Relaxed structures: Ti2WMoS8

One point defect at a time was put into Ti2WMoS8: S vacancy (site 1 of 4); W-on-Ti antisite; H interstitial. The perfect cell has 24 atoms. Its lattice was held, and the atoms relaxed.

Ti2WMoS8 (Imm2), relaxed in r2SCAN+D3(BJ):
{"group": "Imm2", "cell": {"a": 3.241, "b": 24.38, "c": 5.615}, "sites": [["Mo", "2b", 0, 0.5, 0.332], ["S", "4d", 0, 0.0629, 0.6656], ["S", "4d", 0, 0.1878, 0.3335], ["S", "4d", 0, 0.3121, 0.3333], ["S", "4d", 0, 0.4373, 0.6675], ["Ti", "4d", 0, 0.2501, 0.6667], ["W", "2a", 0, 0, 0.3346]]}

Ti2WMoS8 (Imm2), relaxed in rVV10:
{"group": "Imm2", "cell": {"a": 3.286, "b": 24.493, "c": 5.693}, "sites": [["Mo", "2a", 0, 0, 0.668], ["S", "4d", 0, 0.0634, 0.3326], ["S", "4d", 0, 0.1875, 0.6669], ["S", "4d", 0, 0.3126, 0.6662], ["S", "4d", 0, 0.4365, 0.3343], ["Ti", "4d", 0, 0.2497, 0.3333], ["W", "2b", 0, 0.5, 0.6654]]}

A neutral S vacancy (site 1 of 4) in Ti2WMoS8 (Imm2), 24-atom cell, relaxed in r2SCAN+D3(BJ):
23
Lattice="-6.4819 0 0 -3.241 0 5.6154 -1.6205 12.1899 -2.8077" pbc="T T T"
S -8.103 10.67 -0.964
Ti -4.862 6.072 -0.937
Ti -1.62 6.094 -0.937
S -4.861 10.705 -0.931
S -8.102 4.571 0.934
S -4.861 4.567 0.937
S -8.104 7.604 0.935
S -4.861 7.599 0.932
W -4.861 12.187 0.919
Mo -4.85 0.02 0.959
Mo -1.632 0.021 0.959
S -6.481 1.54 1.898
Ti -6.482 6.097 1.87
Ti -3.241 6.08 1.87
S -9.748 10.665 1.891
S -6.457 10.665 1.891
W -6.482 -0.001 3.732
S -9.725 4.566 3.74
S -6.48 4.57 3.739
S -9.721 7.597 3.743
S -6.485 7.599 3.745
S -8.098 1.525 4.657
S -4.866 1.525 4.657

A neutral S vacancy (site 1 of 4) in Ti2WMoS8 (Imm2), 24-atom cell, relaxed in rVV10:
23
Lattice="-6.5713 0 0 -3.2856 0 5.693 -1.6428 12.2467 -2.8465" pbc="T T T"
Ti -4.929 6.065 -0.95
Ti -1.643 6.167 -0.951
S -8.215 10.705 -0.975
S -4.928 10.744 -0.944
S -8.201 4.59 0.94
S -4.915 7.631 0.941
Mo -4.918 0.021 0.972
Mo -1.654 0.024 0.972
S -4.941 4.565 0.952
S -8.228 7.659 0.953
S -6.571 1.566 1.923
Ti -3.286 6.039 1.896
Ti -6.571 6.18 1.896
S -9.881 10.7 1.917
S -6.547 10.701 1.917
W -6.571 0.002 3.784
W -3.285 0 3.778
S -9.867 4.561 3.8
S -6.561 4.598 3.785
S -9.847 7.627 3.786
S -6.583 7.664 3.802
S -8.21 1.551 4.723
S -4.933 1.551 4.723

A neutral W-on-Ti antisite in Ti2WMoS8 (Imm2), 24-atom cell, relaxed in r2SCAN+D3(BJ):
24
Lattice="-6.4819 0 0 -3.241 0 5.6154 -1.6205 12.1899 -2.8077" pbc="T T T"
Ti -4.847 6.095 -0.945
Ti -1.636 6.095 -0.945
S -8.102 10.657 -0.93
S -4.861 10.657 -0.93
Mo -4.861 0 0.943
Mo -1.62 -0.001 0.943
S -8.126 4.578 0.949
S -4.838 4.578 0.949
S -8.126 7.613 0.949
S -4.838 7.613 0.949
S -6.482 1.532 1.877
S -3.241 1.533 1.877
Ti -6.482 6.096 1.889
W -3.241 6.095 1.872
S -9.722 10.66 1.867
S -6.482 10.66 1.867
W -6.482 0 3.736
W -3.241 0 3.737
S -9.723 4.577 3.715
S -6.482 4.561 3.743
S -9.723 7.613 3.716
S -6.482 7.629 3.744
S -8.102 1.529 4.675
S -4.861 1.529 4.675

A neutral W-on-Ti antisite in Ti2WMoS8 (Imm2), 24-atom cell, relaxed in rVV10:
24
Lattice="-6.5713 0 0 -3.2856 0 5.693 -1.6428 12.2467 -2.8465" pbc="T T T"
Ti -4.911 6.123 -0.96
Ti -1.661 6.123 -0.96
S -8.213 10.691 -0.943
S -4.928 10.691 -0.943
Mo -4.928 0 0.957
Mo -1.642 -0.001 0.957
S -8.234 4.586 0.96
S -4.91 4.586 0.96
S -8.234 7.661 0.959
S -4.91 7.662 0.959
S -6.571 1.556 1.903
S -3.285 1.556 1.903
Ti -6.572 6.124 1.918
W -3.286 6.124 1.897
S -9.856 10.693 1.893
S -6.571 10.694 1.893
W -6.571 0.001 3.788
W -3.285 0 3.788
S -9.857 4.585 3.772
S -6.572 4.57 3.794
S -9.857 7.661 3.773
S -6.572 7.677 3.795
S -8.214 1.552 4.74
S -4.928 1.553 4.74

A neutral H interstitial in Ti2WMoS8 (Imm2), 24-atom cell, relaxed in r2SCAN+D3(BJ):
25
Lattice="-6.4819 0 0 -3.241 0 5.6154 -1.6205 12.1899 -2.8077" pbc="T T T"
H -6.418 8.846 -1.905
S -8.04 10.7 -0.966
S -4.793 10.699 -0.967
Ti -4.72 6.062 -0.929
Ti -1.633 6.061 -0.929
Mo -4.796 0.045 0.906
Mo -1.555 0.041 0.902
S -8.031 4.549 0.902
S -4.804 4.549 0.902
S -8.037 7.613 0.898
S -4.798 7.613 0.898
Ti -3.177 6.063 1.744
S -6.417 1.575 1.84
S -3.175 1.575 1.843
Ti -6.418 6.081 1.834
S -9.657 10.702 1.826
S -6.417 10.696 1.83
W -6.413 0.042 3.7
W -3.179 0.039 3.7
S -6.417 4.549 3.697
S -9.658 4.685 3.705
S -9.659 7.492 3.706
S -6.417 7.613 3.705
S -8.039 1.572 4.635
S -4.794 1.574 4.636

A neutral H interstitial in Ti2WMoS8 (Imm2), 24-atom cell, relaxed in rVV10:
25
Lattice="-6.5713 0 0 -3.2856 0 5.693 -1.6428 12.2467 -2.8465" pbc="T T T"
H -6.506 8.893 -1.931
S -8.152 10.735 -0.979
S -4.858 10.734 -0.98
Ti -4.781 6.081 -0.94
Ti -1.661 6.081 -0.94
Mo -4.862 0.046 0.919
Mo -1.576 0.042 0.916
S -8.14 4.559 0.916
S -4.873 4.558 0.916
S -8.151 7.66 0.909
S -4.862 7.66 0.909
Ti -3.221 6.083 1.763
S -6.505 1.598 1.866
S -3.219 1.599 1.869
Ti -6.507 6.126 1.859
S -9.789 10.738 1.851
S -6.505 10.73 1.856
S -6.506 4.558 3.744
W -6.501 0.043 3.752
W -3.222 0.04 3.752
S -9.792 4.698 3.756
S -9.792 7.526 3.757
S -6.507 7.659 3.759
S -8.15 1.596 4.7
S -4.859 1.598 4.701
